Relaxed structures: WMoSTe3

In WMoSTe3, every W atom was replaced by Ti or Ta. Each began in the structure of WMoSTe3, and the atoms and the lattice relaxed within its symmetry.

TiMoSTe3 (P3m1), held on the lattice of WMoSTe3, relaxed in rev-vdW-DF2 (VASP):
{"group": "P3m1", "cell": {"a": 3.436, "c": 13.669}, "sites": [["Mo", "1a", 0, 0, 0.2588], ["S", "1a", 0, 0, 0.6273], ["Te", "1a", 0, 0, 0.8706], ["Te", "1c", "2/3", "1/3", 0.1229], ["Te", "1c", "2/3", "1/3", 0.3946], ["Ti", "1c", "2/3", "1/3", 0.7258]]}
